Relaxed structures: Tl2CO3

Biaxial strain was applied to Tl2CO3 in the (010) plane. Positive strain is tensile. The atoms and the rest of the lattice relaxed, so that the only stress is the imposed one.

Tl2CO3 (C2/m), unstable to distortion according to a learned potential, relaxed in r2SCAN (VASP):
{"group": "C2/m", "cell": {"a": 11.02, "b": 5.531, "c": 6.923, "beta": 100.19}, "sites": [["C", "4i", 0.1869, 0.5, 0.2478], ["O", "4i", 0.2192, 0, 0.843], ["O", "8j", 0.1413, 0.2963, 0.2929], ["Tl", "2a", 0, 0, 0], ["Tl", "2c", 0, 0, 0.5], ["Tl", "4i", 0.1749, 0.5, 0.7474]]}

Tl2CO3 (C2/m), unstable to distortion according to a learned potential, relaxed in PBEsol (VASP):
{"group": "C2/m", "cell": {"a": 10.953, "b": 5.494, "c": 6.866, "beta": 100.86}, "sites": [["C", "4i", 0.1867, 0.5, 0.2477], ["O", "4i", 0.2188, 0, 0.8435], ["O", "8j", 0.141, 0.2944, 0.2931], ["Tl", "2a", 0, 0, 0], ["Tl", "2c", 0, 0, 0.5], ["Tl", "4i", 0.1745, 0.5, 0.7459]]}

Tl2CO3 (C2/m), +1.5% biaxial strain in the (010) plane, relaxed in r2SCAN (VASP):
{"group": "C2/m", "cell": {"a": 11.192, "b": 5.465, "c": 7.023, "beta": 100.17}, "sites": [["C", "4i", 0.1862, 0.5, 0.2451], ["O", "4i", 0.2214, 0, 0.845], ["O", "8j", 0.1414, 0.2937, 0.2896], ["Tl", "2a", 0, 0, 0], ["Tl", "2c", 0, 0, 0.5], ["Tl", "4i", 0.1774, 0.5, 0.7494]]}

Tl2CO3 (C2/m), +1.5% biaxial strain in the (010) plane, relaxed in PBEsol (VASP):
{"group": "C2/m", "cell": {"a": 11.119, "b": 5.431, "c": 6.969, "beta": 100.86}, "sites": [["C", "4i", 0.1859, 0.5, 0.2451], ["O", "4i", 0.221, 0, 0.8449], ["O", "8j", 0.1409, 0.2919, 0.2898], ["Tl", "2a", 0, 0, 0], ["Tl", "2c", 0, 0, 0.5], ["Tl", "4i", 0.177, 0.5, 0.7479]]}

Tl2CO3 (C2/m), +3% biaxial strain in the (010) plane, relaxed in r2SCAN (VASP):
{"group": "C2/m", "cell": {"a": 11.357, "b": 5.408, "c": 7.127, "beta": 100.17}, "sites": [["C", "4i", 0.1846, 0.5, 0.242], ["O", "4i", 0.2246, 0, 0.8476], ["O", "8j", 0.1407, 0.2914, 0.2862], ["Tl", "2a", 0, 0, 0], ["Tl", "2c", 0, 0, 0.5], ["Tl", "4i", 0.1802, 0.5, 0.7518]]}

Tl2CO3 (C2/m), +3% biaxial strain in the (010) plane, relaxed in PBEsol (VASP):
{"group": "C2/m", "cell": {"a": 11.283, "b": 5.375, "c": 7.072, "beta": 100.86}, "sites": [["C", "4i", 0.1844, 0.5, 0.2423], ["O", "4i", 0.2241, 0, 0.847], ["O", "8j", 0.1401, 0.2896, 0.2864], ["Tl", "2a", 0, 0, 0], ["Tl", "2c", 0, 0, 0.5], ["Tl", "4i", 0.1798, 0.5, 0.7503]]}

Tl2CO3 (C2/m), +4.5% biaxial strain in the (010) plane, relaxed in r2SCAN (VASP):
{"group": "C2/m", "cell": {"a": 11.523, "b": 5.357, "c": 7.231, "beta": 100.17}, "sites": [["C", "4i", 0.1822, 0.5, 0.2388], ["O", "4i", 0.2287, 0, 0.8505], ["O", "8j", 0.1392, 0.2894, 0.2828], ["Tl", "2a", 0, 0, 0], ["Tl", "2c", 0, 0, 0.5], ["Tl", "4i", 0.1833, 0.5, 0.7544]]}

Tl2CO3 (C2/m), +4.5% biaxial strain in the (010) plane, relaxed in PBEsol (VASP):
{"group": "C2/m", "cell": {"a": 11.447, "b": 5.328, "c": 7.175, "beta": 100.86}, "sites": [["C", "4i", 0.1819, 0.5, 0.2391], ["O", "4i", 0.2283, 0, 0.8502], ["O", "8j", 0.1386, 0.2877, 0.2831], ["Tl", "2a", 0, 0, 0], ["Tl", "2c", 0, 0, 0.5], ["Tl", "4i", 0.1831, 0.5, 0.7536]]}

Tl2CO3 (C2/m), +4.5% biaxial strain in the (010) plane, other dimensions held, relaxed in r2SCAN (VASP):
{"group": "C2/m", "cell": {"a": 11.523, "b": 5.53, "c": 7.231, "beta": 100.17}, "sites": [["C", "4i", 0.182, 0.5, 0.2393], ["O", "4i", 0.2256, 0, 0.8424], ["O", "8j", 0.137, 0.2958, 0.2796], ["Tl", "2a", 0, 0, 0], ["Tl", "2c", 0, 0, 0.5], ["Tl", "4i", 0.1876, 0.5, 0.7564]]}

Tl2CO3 (C2/m), +4.5% biaxial strain in the (010) plane, other dimensions held, relaxed in PBEsol (VASP):
{"group": "C2/m", "cell": {"a": 11.447, "b": 5.494, "c": 7.175, "beta": 100.86}, "sites": [["C", "4i", 0.1814, 0.5, 0.2393], ["O", "4i", 0.2254, 0, 0.8422], ["O", "8j", 0.1361, 0.2939, 0.2794], ["Tl", "2a", 0, 0, 0], ["Tl", "2c", 0, 0, 0.5], ["Tl", "4i", 0.1878, 0.5, 0.7563]]}
